Relaxed structures from a DFT study of Ge on B's site in BN (F-43m)

They can include metastable forms, forms that only their symmetry keeps from distorting, and reference structures, such as a clean host or a free molecule. Many lattices were held, and may come from another functional.

A supercell with the defect (31 B, 1 Ge and 32 N atoms, charge +1), relaxed in r2SCAN:
64
Lattice="0 7.2267 0 -7.2267 0 0 0 0 7.2267" pbc="T T T"
B -3.613 0 0
Ge 0 0 0
B -5.375 1.852 0.007
B -3.613 3.613 0
B 0 3.613 0
B -1.852 5.374 0.007
N -2.711 0.903 0.903
N -4.499 2.728 0.906
N -0.903 2.711 0.903
N -6.323 4.515 0.903
N -2.728 4.498 0.906
N -4.515 6.323 0.903
N -6.207 1.019 1.02
N -1.02 6.207 1.02
B -3.608 1.813 1.813
B -5.414 3.618 1.813
B -1.813 3.608 1.813
B -3.619 5.413 1.813
B -5.375 0.007 1.852
B -7.22 1.852 1.852
B -0.007 5.374 1.852
B -1.852 7.22 1.852
N -4.499 0.906 2.728
N -0.903 0.903 2.712
N -6.321 2.728 2.728
N -2.711 2.71 2.711
N -4.516 4.516 2.711
N -0.906 4.498 2.728
N -6.323 6.323 2.712
N -2.728 6.321 2.728
B -3.613 0 3.613
B 0 0 3.614
B -5.414 1.813 3.619
B -1.813 1.813 3.608
B -3.613 3.613 3.613
B 0 3.613 3.613
B -5.414 5.413 3.608
B -1.813 5.413 3.619
N -6.323 0.903 4.515
N -2.728 0.906 4.499
N -4.516 2.71 4.516
N -0.906 2.728 4.499
N -6.321 4.498 4.499
N -2.711 4.516 4.516
N -4.499 6.321 4.499
N -0.903 6.323 4.515
B -1.852 0.007 5.375
B -3.619 1.813 5.414
B -0.007 1.852 5.375
B -5.414 3.608 5.414
B -1.813 3.618 5.414
B -7.22 5.374 5.375
B -3.608 5.413 5.414
B -5.375 7.22 5.375
N -1.02 1.019 6.207
N -6.207 6.207 6.207
N -4.515 0.903 6.324
N -6.323 2.711 6.324
N -2.728 2.728 6.321
N -4.499 4.498 6.321
N -0.903 4.515 6.324
N -2.711 6.323 6.324
B -1.852 1.852 7.22
B -5.375 5.374 7.22

A supercell with the defect (107 B, 1 Ge and 108 N atoms, charge +1), relaxed in r2SCAN:
216
Lattice="0 10.84 0 -10.84 0 0 0 0 10.84" pbc="T T T"
B -7.216 0 0
B -3.624 0 0
Ge 0 0 0
B -5.42 1.81 0
B -8.982 1.858 0.006
B -7.211 3.629 0
B -3.628 3.629 -0.001
B 0 3.624 0
B -9.03 5.42 0
B -5.42 5.42 0
B -1.81 5.42 0
B -7.211 7.212 -0.001
B -3.628 7.212 0.001
B 0 7.216 0
B -5.42 9.03 0
B -1.858 8.982 0.006
N -6.321 0.905 0.905
N -2.715 0.904 0.904
N -8.104 2.736 0.907
N -4.52 2.713 0.905
N -0.904 2.715 0.904
N -9.935 4.519 0.905
N -6.318 4.522 0.905
N -2.713 4.519 0.905
N -8.127 6.32 0.905
N -4.522 6.318 0.905
N -0.905 6.321 0.905
N -9.936 8.125 0.904
N -6.321 8.127 0.905
N -2.736 8.104 0.907
N -8.125 9.936 0.904
N -4.519 9.935 0.905
N -9.818 1.022 1.022
N -1.023 9.817 1.023
B -5.42 0 1.81
B -7.21 1.815 1.815
B -3.622 1.813 1.813
B -9.025 3.63 1.815
B -5.419 3.618 1.81
B -1.813 3.622 1.813
B -7.222 5.421 1.81
B -3.618 5.419 1.81
B 0 5.42 1.81
B -9.027 7.218 1.813
B -5.421 7.222 1.81
B -1.815 7.21 1.815
B -7.218 9.027 1.813
B -3.63 9.025 1.815
B -8.981 0.006 1.858
B -10.834 1.859 1.858
B -0.006 8.982 1.858
B -1.858 10.834 1.858
N -8.104 0.907 2.736
N -4.52 0.905 2.713
N -0.904 0.904 2.715
N -9.933 2.736 2.736
N -6.319 2.714 2.714
N -2.712 2.712 2.712
N -8.126 4.521 2.714
N -4.517 4.517 2.712
N -0.905 4.519 2.713
N -9.935 6.32 2.713
N -6.323 6.323 2.712
N -2.714 6.319 2.714
N -8.128 8.128 2.712
N -4.521 8.126 2.714
N -0.907 8.104 2.736
N -9.936 9.936 2.715
N -6.321 9.935 2.713
N -2.736 9.933 2.736
B -7.211 0.001 3.628
B -3.628 -0.001 3.628
B 0 0 3.624
B -9.025 1.815 3.63
B -5.419 1.81 3.618
B -1.813 1.813 3.622
B -7.223 3.617 3.617
B -3.616 3.616 3.616
B 0.001 3.629 3.628
B -9.03 5.421 3.618
B -5.42 5.42 3.615
B -1.81 5.419 3.618
B -7.224 7.224 3.616
B -3.617 7.223 3.617
B -0.001 7.212 3.628
B -9.027 9.027 3.622
B -5.421 9.03 3.618
B -1.815 9.025 3.63
N -9.935 0.905 4.519
N -6.318 0.904 4.522
N -2.713 0.905 4.52
N -8.126 2.714 4.521
N -4.517 2.712 4.517
N -0.905 2.713 4.52
N -9.936 4.522 4.522
N -6.322 4.518 4.518
N -2.712 4.517 4.517
N -8.128 6.323 4.517
N -4.518 6.322 4.518
N -0.905 6.318 4.522
N -9.935 8.127 4.52
N -6.323 8.128 4.517
N -2.714 8.126 4.521
N -8.127 9.935 4.52
N -4.522 9.935 4.522
N -0.905 9.935 4.519
B -9.03 0 5.42
B -5.42 0 5.42
B -1.81 0 5.42
B -7.222 1.81 5.421
B -3.618 1.81 5.419
B 0 1.81 5.42
B -9.03 3.618 5.421
B -5.42 3.616 5.42
B -1.81 3.618 5.419
B -7.224 5.42 5.42
B -3.615 5.42 5.42
B 0 5.42 5.42
B -9.03 7.222 5.419
B -5.42 7.225 5.42
B -1.81 7.222 5.421
B -7.222 9.03 5.419
B -3.618 9.03 5.421
B 0 9.03 5.42
N -8.127 0.905 6.321
N -4.522 0.904 6.318
N -0.905 0.905 6.321
N -9.935 2.713 6.321
N -6.323 2.712 6.323
N -2.714 2.714 6.319
N -8.128 4.517 6.323
N -4.518 4.518 6.322
N -0.905 4.522 6.318
N -9.936 6.318 6.318
N -6.322 6.322 6.322
N -2.712 6.323 6.323
N -8.126 8.126 6.319
N -4.517 8.128 6.323
N -0.905 8.127 6.321
N -9.935 9.935 6.321
N -6.318 9.935 6.318
N -2.713 9.935 6.321
B -7.211 0 7.211
B -3.628 0.001 7.211
B 0 0 7.216
B -9.027 1.813 7.218
B -5.421 1.81 7.222
B -1.815 1.815 7.21
B -7.224 3.616 7.224
B -3.617 3.617 7.223
B 0 3.629 7.211
B -9.03 5.419 7.222
B -5.42 5.42 7.224
B -1.81 5.421 7.222
B -7.223 7.223 7.223
B -3.616 7.224 7.224
B 0.001 7.212 7.211
B -9.025 9.025 7.21
B -5.419 9.03 7.222
B -1.813 9.027 7.218
N -9.936 0.904 8.125
N -6.321 0.905 8.127
N -2.736 0.907 8.104
N -8.128 2.712 8.128
N -4.521 2.714 8.126
N -0.907 2.736 8.104
N -9.935 4.519 8.127
N -6.323 4.517 8.128
N -2.714 4.521 8.126
N -8.126 6.319 8.126
N -4.517 6.323 8.128
N -0.905 6.32 8.127
N -9.933 8.104 8.104
N -6.319 8.126 8.126
N -2.712 8.128 8.128
N -8.104 9.933 8.104
N -4.52 9.935 8.127
N -0.904 9.936 8.125
B -5.42 0 9.03
B -1.858 0.006 8.982
B -7.218 1.813 9.027
B -3.63 1.815 9.025
B -0.006 1.858 8.982
B -9.027 3.622 9.027
B -5.421 3.618 9.03
B -1.815 3.63 9.025
B -7.222 5.419 9.03
B -3.618 5.421 9.03
B 0 5.42 9.03
B -9.025 7.21 9.025
B -5.419 7.222 9.03
B -1.813 7.218 9.027
B -10.834 8.982 8.982
B -7.21 9.025 9.025
B -3.622 9.027 9.027
B -8.982 10.834 8.982
N -1.022 1.022 9.818
N -9.818 9.818 9.818
N -8.125 0.904 9.936
N -4.519 0.905 9.935
N -9.936 2.715 9.936
N -6.321 2.713 9.935
N -2.736 2.736 9.933
N -8.127 4.519 9.935
N -4.522 4.522 9.936
N -0.905 4.519 9.935
N -9.935 6.321 9.935
N -6.318 6.318 9.936
N -2.713 6.32 9.935
N -8.104 8.104 9.933
N -4.52 8.127 9.935
N -0.904 8.125 9.936
N -6.321 9.935 9.935
N -2.715 9.936 9.936
B -1.858 1.859 10.834
B -8.981 8.982 10.834

A supercell with the defect (31 B, 1 Ge and 32 N atoms, charge +1), relaxed in HSE06 with r2SCAN's correction to the forces for the k-mesh:
64
Lattice="0 7.1949 0 -7.1949 0 0 0 0 7.1949" pbc="T T T"
B -5.35 1.845 0.005
B -1.843 5.352 0.005
N -2.7 0.898 0.9
N -4.479 2.715 0.903
N -0.9 2.698 0.9
N -6.296 4.495 0.9
N -2.717 4.478 0.903
N -4.497 6.295 0.9
N -6.18 1.014 1.016
N -1.016 6.179 1.016
B -5.35 0.007 1.843
B -7.188 1.845 1.843
B -3.592 1.806 1.804
B -5.389 3.603 1.804
B -1.804 3.593 1.804
B -3.601 5.391 1.804
B -0.005 5.352 1.843
B -1.843 7.189 1.843
N -4.479 0.901 2.717
N -0.9 0.898 2.7
N -6.294 2.715 2.717
N -2.699 2.698 2.699
N -4.497 4.495 2.699
N -0.903 4.478 2.717
N -6.297 6.295 2.7
N -2.717 6.292 2.717
B -7.194 0.001 3.597
B -3.596 0.001 3.596
B -5.389 1.806 3.601
B -1.804 1.806 3.592
B -7.194 3.598 3.596
B -3.596 3.598 3.596
B -5.389 5.391 3.592
B -1.804 5.391 3.601
N -6.297 0.898 4.497
N -2.717 0.901 4.479
N -4.497 2.698 4.497
N -0.903 2.715 4.479
N -6.294 4.478 4.479
N -2.699 4.495 4.497
N -4.479 6.292 4.479
N -0.9 6.295 4.497
B -1.843 0.007 5.35
B -3.601 1.806 5.389
B -0.005 1.845 5.35
B -5.389 3.593 5.389
B -1.804 3.603 5.389
B -7.188 5.352 5.35
B -3.592 5.391 5.389
B -5.35 7.189 5.35
N -1.017 1.015 6.18
N -6.18 6.178 6.18
N -4.497 0.898 6.297
N -6.297 2.698 6.297
N -2.717 2.715 6.294
N -4.479 4.478 6.294
N -0.9 4.495 6.297
N -2.7 6.295 6.297
Ge -7.194 0.001 7.194
B -3.597 0.001 7.194
B -1.843 1.845 7.188
B -7.194 3.598 7.194
B -3.596 3.598 7.194
B -5.35 5.352 7.188

A supercell with the defect (31 B, 1 Ge and 32 N atoms, charge +1), relaxed in PBEsol with r2SCAN's correction to the forces for the k-mesh:
64
Lattice="0 7.2134 0 -7.2134 0 0 0 0 7.2134" pbc="T T T"
B -5.363 1.85 0.005
B -1.848 5.365 0.005
N -2.707 0.9 0.903
N -4.491 2.723 0.906
N -0.903 2.705 0.903
N -6.313 4.506 0.903
N -2.725 4.488 0.906
N -4.508 6.311 0.903
N -6.192 1.022 1.023
N -1.024 6.189 1.024
B -5.363 0.007 1.848
B -7.206 1.85 1.848
B -3.601 1.811 1.809
B -5.402 3.613 1.809
B -1.809 3.603 1.809
B -3.611 5.404 1.809
B -0.005 5.365 1.848
B -1.848 7.208 1.848
N -4.491 0.904 2.725
N -0.903 0.9 2.707
N -6.31 2.723 2.725
N -2.707 2.704 2.707
N -4.509 4.507 2.707
N -0.906 4.488 2.725
N -6.313 6.311 2.707
N -2.725 6.308 2.725
B -7.212 0.001 3.606
B -3.606 0.001 3.606
B -5.402 1.811 3.61
B -1.809 1.811 3.601
B -7.212 3.608 3.606
B -3.606 3.608 3.606
B -5.402 5.405 3.601
B -1.809 5.404 3.611
N -6.313 0.901 4.508
N -2.725 0.904 4.491
N -4.509 2.705 4.509
N -0.906 2.723 4.491
N -6.31 4.489 4.491
N -2.707 4.507 4.509
N -4.491 6.308 4.491
N -0.903 6.311 4.508
B -1.848 0.007 5.363
B -3.61 1.811 5.402
B -0.005 1.85 5.363
B -5.402 3.603 5.402
B -1.809 3.613 5.402
B -7.206 5.365 5.363
B -3.601 5.405 5.402
B -5.363 7.209 5.363
N -1.023 1.022 6.192
N -6.192 6.19 6.192
N -4.508 0.901 6.313
N -6.313 2.705 6.313
N -2.725 2.723 6.31
N -4.491 4.489 6.31
N -0.902 4.506 6.313
N -2.707 6.311 6.313
B -3.606 0.001 7.212
Ge 0.001 0.001 7.213
B -1.848 1.85 7.206
B -7.212 3.608 7.212
B -3.606 3.608 7.212
B -5.363 5.365 7.206
